Relaxed structures: CoAs2O6

In CoAs2O6, every As atom was replaced by P or Bi. Each began in the structure of CoAs2O6, and the atoms and the lattice relaxed within its symmetry.

CoAs2O6 (P-31m), spin-polarized, relaxed in r2SCAN (VASP):
{"group": "P-31m", "cell": {"a": 4.791, "c": 4.473}, "sites": [["As", "2d", "1/3", "2/3", 0.5], ["Co", "1a", 0, 0, 0], ["O", "6k", 0, 0.3621, 0.2745]]}

CoAs2O6 (P-31m), spin-polarized, relaxed in PBEsol (VASP):
{"group": "P-31m", "cell": {"a": 4.812, "c": 4.426}, "sites": [["As", "2d", "1/3", "2/3", 0.5], ["Co", "1a", 0, 0, 0], ["O", "6k", 0, 0.3587, 0.2698]]}

CoAs2O6 (P-31m), spin-polarized, relaxed in optPBE-vdW (VASP):
{"group": "P-31m", "cell": {"a": 4.881, "c": 4.504}, "sites": [["As", "2d", "1/3", "2/3", 0.5], ["Co", "1a", 0, 0, 0], ["O", "6k", 0, 0.3604, 0.2712]]}

CoP2O6 (P-31m), spin-polarized, not the ground state, relaxed in PBEsol (VASP):
{"group": "P-31m", "cell": {"a": 4.49, "c": 4.42}, "sites": [["Co", "1a", 0, 0, 0], ["O", "6k", 0, 0.37, 0.2868], ["P", "2d", "1/3", "2/3", 0.5]]}

CoP2O6 (P-31m), spin-polarized, not the ground state, relaxed in optPBE-vdW (VASP):
{"group": "P-31m", "cell": {"a": 4.539, "c": 4.495}, "sites": [["Co", "1a", 0, 0, 0], ["O", "6k", 0, 0.3715, 0.2887], ["P", "2d", "1/3", "2/3", 0.5]]}

CoBi2O6 (P-31m), spin-polarized, relaxed in PBEsol (VASP) (doubtful):
{"group": "P-31m", "cell": {"a": 5.431, "c": 4.273}, "sites": [["Bi", "2d", "1/3", "2/3", 0.5], ["Co", "1a", 0, 0, 0], ["O", "6k", 0, 0.3042, 0.23]]}

CoBi2O6 (P-31m), spin-polarized, relaxed in optPBE-vdW (VASP):
{"group": "P-31m", "cell": {"a": 5.553, "c": 4.381}, "sites": [["Bi", "2d", "1/3", "2/3", 0.5], ["Co", "1a", 0, 0, 0], ["O", "6k", 0, 0.3186, 0.2365]]}

CoP2O6 (P-31m), held on the lattice of CoAs2O6, spin-polarized, relaxed in r2SCAN (VASP):
{"group": "P-31m", "cell": {"a": 4.791, "c": 4.473}, "sites": [["Co", "1a", 0, 0, 0], ["O", "6k", 0, 0.3775, 0.2912], ["P", "2d", "1/3", "2/3", 0.5]]}

CoP2O6 (P-31m), held on the lattice of CoAs2O6, spin-polarized, relaxed in PBEsol (VASP):
{"group": "P-31m", "cell": {"a": 4.812, "c": 4.426}, "sites": [["Co", "1a", 0, 0, 0], ["O", "6k", 0, 0.3759, 0.2884], ["P", "2d", "1/3", "2/3", 0.5]]}

CoP2O6 (P-31m), held on the lattice of CoAs2O6, spin-polarized, relaxed in optPBE-vdW (VASP):
{"group": "P-31m", "cell": {"a": 4.881, "c": 4.504}, "sites": [["Co", "1a", 0, 0, 0], ["O", "6k", 0, 0.3772, 0.2894], ["P", "2d", "1/3", "2/3", 0.5]]}
